LiLaSn2O6 (Fm-3m)

This crystal was derived from NaLaHf2O6 (Cm; itself made from BaTiO3 by substitution) by relaxing it anew from a structure of space group Fm-3m, then replacing Hf by Sn, then replacing Na by Li.

How was it computed?
The geometry is from PBE (VASP, 520 eV cutoff) under symmetry constraints. Single-point runs followed with the hybrid HSE06@PBE (GPAW) and r2SCAN+D3(BJ) (GPAW). Values from the machine-learned potential MACE-MPA-0+D3(BJ) follow a separate relaxation.

Computing times, on virtual CPUs of a shared server
Method | k-points | One run
PBE (VASP) | 6×6×6 | not given
r2SCAN+D3(BJ) (GPAW) | 6×6×6 | 8.2 min on 4 CPUs
HSE06@PBE (GPAW) | 3×3×3 | 2 min on 4 CPUs
MACE-MPA-0+D3(BJ) | n/a | under 1 s on 1 CPU
One run is the wall time to compute the 10-atom cell from scratch, at fixed geometry with those k-points, plus any analysis of its bands, orbitals and charges, which differs between methods.

A machine-learned potential finds that this structure, once disturbed, distorts and gains at least 155 meV per atom.

Where are the atoms?
The crystal is cubic, Fm-3m (No. 225), with a = 8.124 Å. Its sites are O 24d (0, 1/4, 1/4); Li 4b (0, 0, 1/2); La 4a (0, 0, 0); Sn 8c (1/4, 1/4, 1/4). Sn has 6 O at 2.03 Å.

What is known of its stability?
At 0 K, PBE finds it unstable, with imaginary vibration at the zone centre (down to 246i cm⁻¹).

What does the calculation predict?
Property | Method and value
Band gap (eV) | PBE gives 1.40, HSE06@PBE gives 3.13, r2SCAN+D3(BJ) gives 2.21
Formation energy (eV/atom) | PBE gives −1.959, MACE-MPA-0+D3(BJ) gives −2.218
Volume per atom (Å³) | PBE gives 13.41, MACE-MPA-0+D3(BJ) gives 13.14
Bulk modulus (GPa) | PBE gives 153, MACE-MPA-0+D3(BJ) gives 161
Harmonic-mean electron mass (m_e) | PBE gives 0.208
Mean electronic permittivity | PBE gives 4.59
Shear modulus (GPa) | PBE gives 80, MACE-MPA-0+D3(BJ) gives 85

In PBE the gap is direct; the valence edge is mainly O p; the conduction edge is mainly Sn s and O s.